Crystal record: Pd6InSb (P-6m2)

The starting structure is a calculated one from the Alexandria database (agm005771023).

The geometry is from PBEsol (our DFT code, 420 eV cutoff) under symmetry constraints. Values from the hybrid HSE06 (our DFT code) and the machine-learned potential MACE-MPA-0 follow a separate relaxation.

Computing times, on virtual CPUs of a shared AMD EPYC server
Method | k-points | One run
PBEsol (our DFT code) | 8×8×9 | 56 s on 1 CPU
r2SCAN (our DFT code) | 8×8×9 | 50 s on 1 CPU
MS1 (VASP) | 8×8×9 | not given
HSE06 (our DFT code) | 7×7×7 | 88 s on 8 CPUs
MACE-MPA-0 | n/a | under 1 s on 1 CPU
PBEsol+DMFT (w2dynamics) | 8×8×8 | not given
One run is the wall time to compute the 8-atom cell from scratch, at fixed geometry with those k-points, plus any analysis of its bands, orbitals and charges, which differs between methods. DMFT's k-points and times are for primitive cells, which can have fewer atoms, and one run covers its bands and all the iterations of its loop.

HSE06 tends to make a metal's bands too wide and its moments too large, so a GGA is often nearer to measurement. The density of states is a broadened average over interpolated bands, and can be 20% or more from the value at the Fermi level itself.

Property | Method and value
Formation energy (eV/atom) | PBEsol gives −0.438, HSE06 gives −0.610, MACE-MPA-0 gives −0.422
Volume per atom (Å³) | PBEsol gives 15.70, HSE06 gives 16.00, MACE-MPA-0 gives 16.58
Bulk modulus (GPa) | PBEsol gives 177, MACE-MPA-0 gives 136
Density of states within 0.4 eV of E_F (states/eV per atom) | PBEsol gives 0.45, HSE06 gives 0.30
Shear modulus (GPa) | PBEsol gives 47, MACE-MPA-0 gives 35
Debye temperature from elasticity (K) | PBEsol gives 271, MACE-MPA-0 gives 236

It has no band gap in PBEsol. It has none in HSE06 either. Dynamical mean-field theory (PBEsol+DMFT in w2dynamics; U = 5.1 eV and J = 0.7 eV on Pd d; a static U of 2 eV on Sb p) describes the paramagnet at 600 K. Such results depend on U and J, and some true Mott insulators stay metals. The paramagnet is a Fermi liquid. It has a mass enhancement of 1.0 and no large unscreened d moment.

At 0 K, PBEsol finds a vibration that is very soft or unstable.

The crystal is hexagonal (P-6m2). Its primitive cell in JSON:
{"lattice_angstrom": [[5.6415, 0.0, 0.0], [-2.8208, 4.8857, 0.0], [0.0, 0.0, 4.5558]], "species": ["Pd", "Pd", "Pd", "Pd", "Pd", "Pd", "In", "Sb"], "fractional": [[0.5001, 0.4999, 0.0], [0.9999, 0.4999, 0.0], [0.5001, 0.0001, 0.0], [0.8322, 0.1678, 0.5], [0.3357, 0.1678, 0.5], [0.8322, 0.6643, 0.5], [0.0, 0.0, 0.0], [0.3333, 0.6667, 0.5]]}